Relaxed structures: BiAlO3

In BiAlO3, every Bi atom was replaced by Y or Lu. Each began in the structure of BiAlO3, and the atoms and the lattice relaxed within its symmetry.

BiAlO3 (R3c), relaxed in r2SCAN+D3(BJ)-ATM:
{"group": "R3c", "cell": {"a": 5.358, "c": 13.295}, "sites": [["Al", "6a", 0, 0, 0.2785], ["Bi", "6a", 0, 0, 0.0037], ["O", "18b", 0.011, 0.4668, 0.0404]]}

YAlO3 (R-3c), relaxed in r2SCAN+D3(BJ)-ATM:
{"group": "R-3c", "cell": {"a": 5.25, "c": 12.607}, "sites": [["Al", "6b", 0, 0, 0], ["O", "18e", 0, 0.4268, 0.75], ["Y", "6a", 0, 0, 0.25]]}

LuAlO3 (R3c), relaxed in r2SCAN:
{"group": "R3c", "cell": {"a": 5.215, "c": 12.748}, "sites": [["Al", "6a", 0, 0, 0.2797], ["Lu", "6a", 0, 0, 0.0144], ["O", "18b", 0.0073, 0.4193, 0.0365]]}

LuAlO3 (R3c), relaxed in PBEsol:
{"group": "R3c", "cell": {"a": 5.212, "c": 12.782}, "sites": [["Al", "6a", 0, 0, 0.2204], ["Lu", "6a", 0, 0, 0.4873], ["O", "18b", 0.0848, 0.3418, 0.2962]]}

LuAlO3 (R3c), relaxed in r2SCAN+D3(BJ)-ATM:
{"group": "R3c", "cell": {"a": 5.207, "c": 12.681}, "sites": [["Al", "6a", 0, 0, 0.2798], ["Lu", "6a", 0, 0, 0.0158], ["O", "18b", 0.0068, 0.4196, 0.036]]}

YAlO3 (R3c), held on the lattice of BiAlO3, relaxed in r2SCAN:
{"group": "R3c", "cell": {"a": 5.373, "c": 13.357}, "sites": [["Al", "6a", 0, 0, 0.2794], ["O", "18b", 0.0075, 0.4245, 0.0377], ["Y", "6a", 0, 0, 0.0112]]}

YAlO3 (R3c), held on the lattice of BiAlO3, relaxed in PBEsol:
{"group": "R3c", "cell": {"a": 5.363, "c": 13.262}, "sites": [["Al", "6a", 0, 0, 0.2206], ["O", "18b", 0.0894, 0.3416, 0.2957], ["Y", "6a", 0, 0, 0.4888]]}

YAlO3 (R3c), held on the lattice of BiAlO3, relaxed in r2SCAN+D3(BJ)-ATM:
{"group": "R3c", "cell": {"a": 5.358, "c": 13.298}, "sites": [["Al", "6a", 0, 0, 0.2795], ["O", "18b", 0.0071, 0.425, 0.0372], ["Y", "6a", 0, 0, 0.0125]]}
